Relaxed structures: NiAl8

One point defect at a time was put into NiAl8: Al vacancy (next to 10 Al and 2 Ni); Al vacancy (next to 11 Al and 1 Ni); Ni-on-Al antisite (next to 11 Al and 1 Ni). The perfect cell has 27 atoms. Its lattice was held, and the atoms relaxed.

A neutral Al vacancy (next to 10 Al and 2 Ni) in NiAl8 (I4/mmm), 27-atom cell, relaxed in r2SCAN:
{"group": "Fmm2", "cell": {"a": 11.72, "b": 11.758, "c": 11.758}, "sites": [["Al", "4a", 0, 0, 0.6714], ["Al", "8c", 0, 0.1308, 0.4891], ["Al", "8c", 0, 0.1661, 0.161], ["Al", "8c", 0, 0.1716, 0.838], ["Al", "8d", 0.1596, 0, 0.8444], ["Al", "8d", 0.1656, 0, 0.159], ["Al", "16e", 0.1648, 0.1614, 0.6607], ["Al", "16e", 0.165, 0.1635, 0.999], ["Al", "16e", 0.168, 0.1557, 0.3361], ["Ni", "4a", 0, 0, 0.0095], ["Ni", "8d", 0.1779, 0, 0.5061]]}

A neutral Al vacancy (next to 10 Al and 2 Ni) in NiAl8 (I4/mmm), 27-atom cell, relaxed in PBEsol:
{"group": "Fmm2", "cell": {"a": 11.754, "b": 11.789, "c": 11.789}, "sites": [["Al", "4a", 0, 0, 0.6728], ["Al", "8c", 0, 0.1263, 0.4873], ["Al", "8c", 0, 0.1646, 0.1617], ["Al", "8c", 0, 0.1735, 0.8382], ["Al", "8d", 0.1575, 0, 0.8457], ["Al", "8d", 0.1655, 0, 0.1584], ["Al", "16e", 0.1643, 0.1614, 0.6601], ["Al", "16e", 0.1646, 0.164, 0.9989], ["Al", "16e", 0.1681, 0.153, 0.3363], ["Ni", "4a", 0, 0, 0.0103], ["Ni", "8d", 0.1792, 0, 0.5063]]}

A neutral Al vacancy (next to 11 Al and 1 Ni) in NiAl8 (I4/mmm), 27-atom cell, relaxed in r2SCAN:
{"group": "Imm2", "cell": {"a": 8.314, "b": 11.72, "c": 8.314}, "sites": [["Al", "2a", 0, 0, 0.3293], ["Al", "4c", 0.1592, 0.5, 0.8409], ["Al", "4c", 0.1602, 0.5, 0.1586], ["Al", "4c", 0.1695, 0.5, 0.5058], ["Al", "4d", 0, 0.3291, 0.6794], ["Al", "4d", 0, 0.334, 0.3251], ["Al", "8e", 0.157, 0.1547, 0.836], ["Al", "8e", 0.16, 0.1667, 0.1583], ["Al", "8e", 0.1779, 0.1687, 0.4967], ["Ni", "2a", 0, 0, 0.0173], ["Ni", "4d", 0, 0.3326, 0.9975]]}

A neutral Al vacancy (next to 11 Al and 1 Ni) in NiAl8 (I4/mmm), 27-atom cell, relaxed in PBEsol:
{"group": "Imm2", "cell": {"a": 8.336, "b": 11.754, "c": 8.336}, "sites": [["Al", "2a", 0, 0, 0.3311], ["Al", "4c", 0.1586, 0.5, 0.8409], ["Al", "4c", 0.1598, 0.5, 0.1575], ["Al", "4c", 0.1681, 0.5, 0.5073], ["Al", "4d", 0, 0.3279, 0.682], ["Al", "4d", 0, 0.3338, 0.3242], ["Al", "8e", 0.1561, 0.1517, 0.8352], ["Al", "8e", 0.1597, 0.1665, 0.1574], ["Al", "8e", 0.1788, 0.1691, 0.4961], ["Ni", "2a", 0, 0, 0.0184], ["Ni", "4d", 0, 0.3332, 0.9986]]}

A neutral Ni-on-Al antisite (next to 11 Al and 1 Ni) in NiAl8 (I4/mmm), 27-atom cell, relaxed in r2SCAN:
{"group": "Imm2", "cell": {"a": 8.314, "b": 11.72, "c": 8.314}, "sites": [["Al", "2a", 0, 0, 0.3304], ["Al", "4c", 0.1574, 0.5, 0.8391], ["Al", "4c", 0.1629, 0.5, 0.1582], ["Al", "4c", 0.1688, 0.5, 0.5046], ["Al", "4d", 0, 0.3313, 0.6794], ["Al", "4d", 0, 0.3342, 0.3276], ["Al", "8e", 0.1558, 0.1544, 0.8356], ["Al", "8e", 0.1612, 0.167, 0.1599], ["Al", "8e", 0.1737, 0.1658, 0.499], ["Ni", "2a", 0, 0, 0.0093], ["Ni", "2a", 0, 0, 0.6503], ["Ni", "4d", 0, 0.331, 0.0072]]}

A neutral Ni-on-Al antisite (next to 11 Al and 1 Ni) in NiAl8 (I4/mmm), 27-atom cell, relaxed in PBEsol:
{"group": "Imm2", "cell": {"a": 8.336, "b": 11.754, "c": 8.336}, "sites": [["Al", "2a", 0, 0, 0.3303], ["Al", "4c", 0.157, 0.5, 0.8393], ["Al", "4c", 0.1625, 0.5, 0.1573], ["Al", "4c", 0.1683, 0.5, 0.5056], ["Al", "4d", 0, 0.3304, 0.6815], ["Al", "4d", 0, 0.3341, 0.3272], ["Al", "8e", 0.1553, 0.1526, 0.8354], ["Al", "8e", 0.1609, 0.1671, 0.1591], ["Al", "8e", 0.1744, 0.1658, 0.4986], ["Ni", "2a", 0, 0, 0.0103], ["Ni", "2a", 0, 0, 0.6491], ["Ni", "4d", 0, 0.3314, 0.0083]]}
